Monoclinic H2CdSnO4 from first principles

This crystal was derived from H2CdGeO4 (Pm; itself made from HGaO2 by substitution) by replacing Ge by Sn.

PBEsol: plane-wave DFT (VASP), gave the structure
HSE06@PBE: hybrid DFT (GPAW), at the PBEsol geometry
MACE-MPA-0: machine-learned potential, relaxed for itself
r2SCAN: meta-GGA DFT (VASP), at the PBEsol geometry

Computing times, on virtual CPUs of a shared server
Method | k-points | One run
PBEsol (VASP) | 6×9×5 | not given
r2SCAN (VASP) | 6×9×5 | not given
HSE06@PBE (GPAW) | 3×5×3 | 3.1 min on 2 CPUs
MACE-MPA-0 | n/a | under 1 s on 1 CPU
One run is the wall time to compute the 8-atom cell from scratch, at fixed geometry with those k-points, plus any analysis of its bands, orbitals and charges, which differs between methods.

The crystal is monoclinic, Pm (No. 6), with a = 4.637 Å, b = 3.263 Å, c = 5.337 Å, β = 92.4°. Its sites are H 1b (0.281, 1/2, 0.981), 1a (0.716, 0, 0.492); O 1a (0.508, 0, 0.390), 1b (0.452, 1/2, 0.848), 1a (0.987, 0, 0.613), 1b (0.056, 1/2, 0.150); Sn 1b (0.236, 1/2, 0.500); Cd 1a (0.765, 0, 0.000). Cd has 6 O at 2.24 to 2.44 Å; Sn has 6 O at 2.01 to 2.16 Å.

Band gap (eV): PBEsol gives 1.06, HSE06@PBE gives 2.73, r2SCAN gives 1.66
Formation energy (eV/atom): PBEsol gives −1.381, MACE-MPA-0 gives −1.445
Volume per atom (Å³): PBEsol gives 10.08, MACE-MPA-0 gives 10.60
Bulk modulus (GPa): MACE-MPA-0 gives 96
Harmonic-mean electron mass (m_e): PBEsol gives 0.240

In PBEsol the gap is direct; the valence edge is mainly O p; the conduction edge is mainly O s and Sn s.

At 0 K, MACE-MPA-0 finds no imaginary vibration in a supercell of 64 atoms.